Relaxed structures: Zn3Se2Te

Films of Zn3Se2Te with (10-10) faces were cut to different thicknesses. Each has the bulk's composition, and bare surfaces. The in-plane lattice was held at the bulk's, and all atoms relaxed.

The (10-10) surface of Zn3Se2Te (P63mc), 3.5 Å film, relaxed in r2SCAN (VASP):
12
Lattice="4.1082 0 0 0 20.24 0 0 0 14.1787" pbc="T T F"
Te 2.054 17.871 5.95
Se 2.054 4.351 6.374
Se 2.054 11.123 6.43
Zn 0 16.617 6.801
Zn 0 3.236 6.942
Zn 0 10.053 7.084
Zn 2.054 20.173 7.094
Zn 2.054 13.356 7.236
Zn 2.054 6.497 7.377
Se 0 1.003 7.748
Se 0 14.471 7.805
Te 0 7.751 8.229

The (10-10) surface of Zn3Se2Te (P63mc), 3.5 Å film, relaxed in PBEsol (VASP):
12
Lattice="4.0831 0 0 0 20.1391 0 0 0 14.1787" pbc="T T F"
Te 2.042 17.786 5.921
Se 2.042 4.336 6.356
Se 2.042 11.066 6.407
Zn 0 16.528 6.782
Zn 0 3.22 6.949
Zn 0 9.999 7.09
Zn 2.042 20.069 7.088
Zn 2.042 13.29 7.23
Zn 2.042 6.459 7.396
Se 0 0.996 7.772
Se 0 14.405 7.823
Te 0 7.716 8.258

The (10-10) surface of Zn3Se2Te (P63mc), 7.1 Å film, relaxed in r2SCAN (VASP):
24
Lattice="4.1082 0 0 0 20.24 0 0 0 17.7146" pbc="T T F"
Te 2.054 17.709 6.188
Se 2.054 4.039 6.337
Se 2.054 11.13 6.337
Zn 2.054 6.287 6.946
Zn 2.054 13.312 7.185
Zn 2.054 20.032 7.18
Zn 0 3.468 7.541
Te 0 7.7 7.532
Zn 0 10.443 7.471
Zn 0 16.993 7.614
Se 0 0.942 7.802
Se 0 14.447 7.795
Se 0 4.327 9.919
Se 0 11.062 9.913
Zn 0 6.873 10.101
Zn 0 0.323 10.244
Zn 0 13.588 10.174
Te 0 17.82 10.183
Zn 2.054 3.192 10.53
Zn 2.054 9.912 10.534
Zn 2.054 16.407 10.768
Se 2.054 1.01 11.377
Se 2.054 14.159 11.378
Te 2.054 7.589 11.527

The (10-10) surface of Zn3Se2Te (P63mc), 7.1 Å film, relaxed in PBEsol (VASP):
24
Lattice="4.0831 0 0 0 20.1391 0 0 0 17.7146" pbc="T T F"
Te 2.042 17.616 6.18
Se 2.042 11.056 6.331
Se 2.042 4.014 6.356
Zn 2.042 6.25 6.998
Zn 2.042 13.227 7.194
Zn 2.042 19.924 7.193
Zn 0 10.401 7.491
Zn 0 3.462 7.575
Te 0 7.675 7.567
Zn 0 16.915 7.612
Se 0 0.946 7.807
Se 0 14.382 7.783
Se 0 4.313 9.931
Se 0 11.016 9.908
Zn 0 6.846 10.103
Zn 0 13.532 10.14
Te 0 17.744 10.147
Zn 0 0.332 10.224
Zn 2.042 3.158 10.521
Zn 2.042 9.854 10.521
Zn 2.042 16.32 10.716
Se 2.042 0.986 11.383
Se 2.042 14.084 11.359
Te 2.042 7.547 11.535

The (10-10) surface of Zn3Se2Te (P63mc), 10.6 Å film, relaxed in r2SCAN (VASP):
36
Lattice="4.1082 0 0 0 20.24 0 0 0 21.2506" pbc="T T F"
Te 2.054 17.681 6.073
Se 2.054 3.986 6.386
Se 2.054 11.078 6.427
Zn 2.054 6.245 6.925
Zn 2.054 19.978 7.125
Zn 2.054 13.271 7.215
Te 0 7.681 7.457
Zn 0 16.957 7.5
Zn 0 3.413 7.595
Zn 0 10.434 7.594
Se 0 0.892 7.773
Se 0 14.431 7.798
Zn 0 6.7 9.934
Se 0 4.23 9.957
Se 0 11.114 9.998
Te 0 17.775 10.032
Zn 0 0.174 10.158
Zn 0 13.589 10.158
Zn 2.054 3.469 11.093
Zn 2.054 10.294 11.092
Te 2.054 7.655 11.219
Se 2.054 0.994 11.252
Se 2.054 14.35 11.293
Zn 2.054 16.82 11.316
Se 2.054 4.311 13.453
Se 2.054 11.012 13.478
Zn 2.054 0.314 13.656
Zn 2.054 13.533 13.655
Zn 2.054 6.837 13.751
Te 2.054 17.801 13.794
Zn 0 3.151 14.035
Zn 0 9.858 14.126
Zn 0 16.365 14.326
Se 0 0.958 14.823
Se 0 14.106 14.864
Te 0 7.561 15.178

The (10-10) surface of Zn3Se2Te (P63mc), 10.6 Å film, relaxed in PBEsol (VASP):
36
Lattice="4.0831 0 0 0 20.1391 0 0 0 21.2506" pbc="T T F"
Te 2.042 17.588 6.082
Se 2.042 3.962 6.405
Se 2.042 10.999 6.433
Zn 2.042 6.213 6.97
Zn 2.042 13.187 7.232
Zn 2.042 19.869 7.155
Te 0 7.652 7.501
Zn 0 16.88 7.513
Zn 0 3.413 7.628
Zn 0 10.382 7.618
Se 0 0.899 7.785
Se 0 14.365 7.797
Se 0 4.21 9.976
Zn 0 6.666 9.955
Se 0 11.058 10.002
Te 0 17.69 10.02
Zn 0 13.525 10.137
Zn 0 0.177 10.15
Zn 2.042 3.455 11.114
Zn 2.042 10.247 11.1
Se 2.042 0.989 11.249
Te 2.042 7.621 11.231
Se 2.042 14.28 11.275
Zn 2.042 16.736 11.296
Se 2.042 4.295 13.454
Se 2.042 10.968 13.465
Zn 2.042 0.312 13.632
Zn 2.042 13.482 13.622
Zn 2.042 6.81 13.738
Te 2.042 17.721 13.75
Zn 0 3.117 14.019
Zn 0 9.8 14.096
Zn 0 16.282 14.281
Se 0 0.93 14.818
Se 0 14.032 14.845
Te 0 7.519 15.169
